Relaxed structures: CsRb2BiF6

In CsRb2BiF6, every Rb atom was replaced by Na, K or Tl. Each began in the structure of CsRb2BiF6, and the atoms and the lattice relaxed within its symmetry.

CsRb2BiF6 (R3), relaxed in HSE06 (our DFT code):
{"group": "R3", "cell": {"a": 6.945, "c": 17.373}, "sites": [["Bi", "3a", 0, 0, 0.4895], ["Cs", "3a", 0, 0, 0.0002], ["F", "9b", 0.0124, 0.3859, 0.2139], ["F", "9b", 0.097, 0.6751, 0.0727], ["Rb", "3a", 0, 0, 0.2673], ["Rb", "3a", 0, 0, 0.7774]]}

CsRb2BiF6 (R3), relaxed in N12 (VASP):
{"group": "R3", "cell": {"a": 6.866, "c": 17.461}, "sites": [["Bi", "3a", 0, 0, 0.5118], ["Cs", "3a", 0, 0, 0.0006], ["F", "9b", 0.0066, 0.7579, 0.5952], ["F", "9b", 0.055, 0.3496, 0.1188], ["Rb", "3a", 0, 0, 0.2206], ["Rb", "3a", 0, 0, 0.7307]]}

CsRb2BiF6 (R3), relaxed in r2SCAN+rVV10 (our DFT code):
{"group": "R3", "cell": {"a": 6.934, "c": 16.091}, "sites": [["Bi", "3a", 0, 0, 0.4967], ["Cs", "3a", 0, 0, 0.0071], ["F", "9b", 0.0455, 0.3349, 0.5476], ["F", "9b", 0.1013, 0.6737, 0.0727], ["Rb", "3a", 0, 0, 0.2611], ["Rb", "3a", 0, 0, 0.7685]]}

CsRb2BiF6 (R3), relaxed in HISS+SOC (our DFT code):
{"group": "R3", "cell": {"a": 6.941, "c": 17.003}, "sites": [["Bi", "3a", 0, 0, 0.492], ["Cs", "3a", 0, 0, 0.001], ["F", "9b", 0.0034, 0.3776, 0.2125], ["F", "9b", 0.103, 0.6765, 0.0741], ["Rb", "3a", 0, 0, 0.2657], ["Rb", "3a", 0, 0, 0.7759]]}

CsRb2BiF6 (R3), relaxed in LDA (CP2K):
{"group": "R3", "cell": {"a": 6.776, "c": 16.564}, "sites": [["Bi", "3a", 0, 0, 0.4921], ["Cs", "3a", 0, 0, 0.0025], ["F", "9b", 0.0023, 0.3788, 0.2156], ["F", "9b", 0.0912, 0.6713, 0.0702], ["Rb", "3a", 0, 0, 0.2667], ["Rb", "3a", 0, 0, 0.7755]]}

CsNa2BiF6 (R3), relaxed in PBEsol (our DFT code):
{"group": "R3", "cell": {"a": 6.181, "c": 15.802}, "sites": [["Bi", "3a", 0, 0, 0.4923], ["Cs", "3a", 0, 0, 0.0241], ["F", "9b", 0.0258, 0.3393, 0.8735], ["F", "9b", 0.0435, 0.5704, 0.061], ["Na", "3a", 0, 0, 0.2788], ["Na", "3a", 0, 0, 0.7954]]}

CsNa2BiF6 (R3), relaxed in r2SCAN (our DFT code):
{"group": "R3", "cell": {"a": 6.175, "c": 15.589}, "sites": [["Bi", "3a", 0, 0, 0.506], ["Cs", "3a", 0, 0, 0.9733], ["F", "9b", 0.0095, 0.3674, 0.4616], ["F", "9b", 0.1461, 0.7675, 0.2721], ["Na", "3a", 0, 0, 0.2045], ["Na", "3a", 0, 0, 0.7209]]}

CsNa2BiF6 (R3), relaxed in r2SCAN+rVV10 (our DFT code):
{"group": "R3", "cell": {"a": 6.131, "c": 15.367}, "sites": [["Bi", "3a", 0, 0, 0.5047], ["Cs", "3a", 0, 0, 0.9724], ["F", "9b", 0.0094, 0.3702, 0.4616], ["F", "9b", 0.1471, 0.7694, 0.2728], ["Na", "3a", 0, 0, 0.205], ["Na", "3a", 0, 0, 0.7204]]}

CsNa2BiF6 (R3), relaxed in HISS+SOC (our DFT code):
{"group": "R3", "cell": {"a": 6.225, "c": 15.695}, "sites": [["Bi", "3a", 0, 0, 0.5069], ["Cs", "3a", 0, 0, 0.9759], ["F", "9b", 0.0088, 0.3651, 0.4621], ["F", "9b", 0.141, 0.7565, 0.2698], ["Na", "3a", 0, 0, 0.204], ["Na", "3a", 0, 0, 0.7234]]}

CsK2BiF6 (R3), relaxed in HSE06 (our DFT code):
{"group": "R3", "cell": {"a": 6.748, "c": 17.117}, "sites": [["Bi", "3a", 0, 0, 0.5109], ["Cs", "3a", 0, 0, 0.9946], ["F", "9b", 0.0274, 0.3399, 0.1227], ["F", "9b", 0.1023, 0.6896, 0.2636], ["K", "3a", 0, 0, 0.2138], ["K", "3a", 0, 0, 0.7277]]}

CsK2BiF6 (R3), relaxed in PBEsol (our DFT code):
{"group": "R3", "cell": {"a": 6.673, "c": 16.962}, "sites": [["Bi", "3a", 0, 0, 0.5106], ["Cs", "3a", 0, 0, 0.9953], ["F", "9b", 0.0286, 0.3384, 0.1213], ["F", "9b", 0.0988, 0.6902, 0.2651], ["K", "3a", 0, 0, 0.214], ["K", "3a", 0, 0, 0.7268]]}

CsK2BiF6 (R3), relaxed in r2SCAN+rVV10 (our DFT code):
{"group": "R3", "cell": {"a": 6.727, "c": 16.021}, "sites": [["Bi", "3a", 0, 0, 0.4954], ["Cs", "3a", 0, 0, 0.0126], ["F", "9b", 0.0226, 0.3383, 0.543], ["F", "9b", 0.0252, 0.7742, 0.4025], ["K", "3a", 0, 0, 0.2692], ["K", "3a", 0, 0, 0.7806]]}

CsK2BiF6 (R3), relaxed in HISS+SOC (our DFT code):
{"group": "R3", "cell": {"a": 6.748, "c": 16.753}, "sites": [["Bi", "3a", 0, 0, 0.5085], ["Cs", "3a", 0, 0, 0.9936], ["F", "9b", 0.001, 0.3546, 0.7908], ["F", "9b", 0.1054, 0.6866, 0.2623], ["K", "3a", 0, 0, 0.2153], ["K", "3a", 0, 0, 0.7291]]}

CsTl2BiF6 (R3), relaxed in PBEsol (our DFT code) (doubtful: two programs disagree under PBEsol):
{"group": "R3", "cell": {"a": 6.897, "c": 16.334}, "sites": [["Bi", "3a", 0, 0, 0.4957], ["Cs", "3a", 0, 0, 0.009], ["F", "9b", 0.0489, 0.3417, 0.5447], ["F", "9b", 0.1039, 0.6747, 0.0714], ["Tl", "3a", 0, 0, 0.2653], ["Tl", "3a", 0, 0, 0.7761]]}

CsTl2BiF6 (R3), relaxed in r2SCAN (our DFT code) (doubtful: two programs disagree under PBEsol):
{"group": "R3", "cell": {"a": 6.946, "c": 15.926}, "sites": [["Bi", "3a", 0, 0, 0.5009], ["Cs", "3a", 0, 0, 0.0122], ["F", "9b", 0.0538, 0.3523, 0.5412], ["F", "9b", 0.1135, 0.6813, 0.0748], ["Tl", "3a", 0, 0, 0.263], ["Tl", "3a", 0, 0, 0.7701]]}

CsTl2BiF6 (R3), relaxed in N12 (VASP):
{"group": "R3", "cell": {"a": 6.886, "c": 17.014}, "sites": [["Bi", "3a", 0, 0, 0.5088], ["Cs", "3a", 0, 0, 0.9953], ["F", "9b", 0.0064, 0.7655, 0.5952], ["F", "9b", 0.0458, 0.3365, 0.1212], ["Tl", "3a", 0, 0, 0.2201], ["Tl", "3a", 0, 0, 0.7324]]}

CsTl2BiF6 (R3), relaxed in r2SCAN+rVV10 (our DFT code):
{"group": "R3", "cell": {"a": 6.89, "c": 15.477}, "sites": [["Bi", "3a", 0, 0, 0.5045], ["Cs", "3a", 0, 0, 0.0143], ["F", "9b", 0.0559, 0.3572, 0.5408], ["F", "9b", 0.1131, 0.6804, 0.0753], ["Tl", "3a", 0, 0, 0.2616], ["Tl", "3a", 0, 0, 0.7654]]}

CsTl2BiF6 (R3), relaxed in HISS+SOC (our DFT code):
{"group": "R3", "cell": {"a": 6.956, "c": 16.43}, "sites": [["Bi", "3a", 0, 0, 0.4975], ["Cs", "3a", 0, 0, 0.0082], ["F", "9b", 0.0534, 0.3535, 0.54], ["F", "9b", 0.1202, 0.691, 0.0772], ["Tl", "3a", 0, 0, 0.2621], ["Tl", "3a", 0, 0, 0.7749]]}

CsTl2BiF6 (R3), relaxed in LDA (CP2K):
{"group": "R3", "cell": {"a": 6.811, "c": 15.442}, "sites": [["Bi", "3a", 0, 0, 0.5017], ["Cs", "3a", 0, 0, 0.014], ["F", "9b", 0.0518, 0.3529, 0.5445], ["F", "9b", 0.1028, 0.6709, 0.0714], ["Tl", "3a", 0, 0, 0.262], ["Tl", "3a", 0, 0, 0.7689]]}

CsK2BiF6 (R3), held on the lattice of CsRb2BiF6, relaxed in HSE06 (our DFT code):
{"group": "R3", "cell": {"a": 6.948, "c": 17.365}, "sites": [["Bi", "3a", 0, 0, 0.4878], ["Cs", "3a", 0, 0, 0.0062], ["F", "9b", 0.013, 0.3666, 0.2095], ["F", "9b", 0.018, 0.7702, 0.4041], ["K", "3a", 0, 0, 0.2713], ["K", "3a", 0, 0, 0.7882]]}

CsK2BiF6 (R3), held on the lattice of CsRb2BiF6, relaxed in PBEsol (our DFT code):
{"group": "R3", "cell": {"a": 6.863, "c": 17.196}, "sites": [["Bi", "3a", 0, 0, 0.5118], ["Cs", "3a", 0, 0, 0.9956], ["F", "9b", 0.0353, 0.345, 0.1221], ["F", "9b", 0.099, 0.6847, 0.264], ["K", "3a", 0, 0, 0.2128], ["K", "3a", 0, 0, 0.7273]]}

CsK2BiF6 (R3), held on the lattice of CsRb2BiF6, relaxed in r2SCAN (our DFT code):
{"group": "R3", "cell": {"a": 6.948, "c": 16.742}, "sites": [["Bi", "3a", 0, 0, 0.491], ["Cs", "3a", 0, 0, 0.0093], ["F", "9b", 0.0066, 0.3601, 0.209], ["F", "9b", 0.0203, 0.7736, 0.4035], ["K", "3a", 0, 0, 0.2704], ["K", "3a", 0, 0, 0.786]]}

CsK2BiF6 (R3), held on the lattice of CsRb2BiF6, relaxed in r2SCAN+rVV10 (our DFT code):
{"group": "R3", "cell": {"a": 6.934, "c": 16.093}, "sites": [["Bi", "3a", 0, 0, 0.494], ["Cs", "3a", 0, 0, 0.0125], ["F", "9b", 0.0023, 0.3566, 0.2092], ["F", "9b", 0.0199, 0.7744, 0.4031], ["K", "3a", 0, 0, 0.268], ["K", "3a", 0, 0, 0.7826]]}

CsK2BiF6 (R3), held on the lattice of CsRb2BiF6, relaxed in HISS+SOC (our DFT code):
{"group": "R3", "cell": {"a": 6.939, "c": 17.013}, "sites": [["Bi", "3a", 0, 0, 0.5102], ["Cs", "3a", 0, 0, 0.9934], ["F", "9b", 0.0262, 0.3386, 0.125], ["F", "9b", 0.1065, 0.6815, 0.2615], ["K", "3a", 0, 0, 0.2124], ["K", "3a", 0, 0, 0.7303]]}
